Relaxed structures: ZrTiNbN3

In ZrTiNbN3, every Ti atom was replaced by Cr or Hf. Each began in the structure of ZrTiNbN3, and the atoms and the lattice relaxed within its symmetry.

ZrTiNbN3 (Imm2), relaxed in PBE (CP2K):
{"group": "Imm2", "cell": {"a": 3.135, "b": 4.442, "c": 9.455}, "sites": [["N", "2b", 0, 0.5, 0.0001], ["N", "2b", 0, 0.5, 0.3419], ["N", "2b", 0, 0.5, 0.6585], ["Nb", "2a", 0, 0, 0.336], ["Ti", "2a", 0, 0, 0.9947], ["Zr", "2a", 0, 0, 0.6689]]}

ZrCrNbN3 (Imm2), spin-polarized, unstable to distortion according to a learned potential, relaxed in PBE (CP2K):
{"group": "Imm2", "cell": {"a": 3.113, "b": 4.462, "c": 9.37}, "sites": [["Cr", "2a", 0, 0, 0.999], ["N", "2b", 0, 0.5, 0.3465], ["N", "2b", 0, 0.5, 0.6558], ["N", "2b", 0, 0.5, 0.9974], ["Nb", "2a", 0, 0, 0.3359], ["Zr", "2a", 0, 0, 0.6654]]}

ZrHfNbN3 (Imm2), held on the lattice of ZrTiNbN3, relaxed in PBEsol (VASP):
{"group": "Imm2", "cell": {"a": 3.095, "b": 4.39, "c": 9.33}, "sites": [["Hf", "2b", 0, 0.5, 0.9987], ["N", "2a", 0, 0, 0.3392], ["N", "2a", 0, 0, 0.6617], ["N", "2a", 0, 0, 0.9989], ["Nb", "2b", 0, 0.5, 0.3298], ["Zr", "2b", 0, 0.5, 0.6716]]}

ZrHfNbN3 (Imm2), held on the lattice of ZrTiNbN3, relaxed in PBE (CP2K):
{"group": "Imm2", "cell": {"a": 3.134, "b": 4.442, "c": 9.457}, "sites": [["Hf", "2b", 0, 0.5, 0.9986], ["N", "2a", 0, 0, 0.3418], ["N", "2a", 0, 0, 0.6585], ["N", "2a", 0, 0, 0.9995], ["Nb", "2b", 0, 0.5, 0.3284], ["Zr", "2b", 0, 0.5, 0.6731]]}
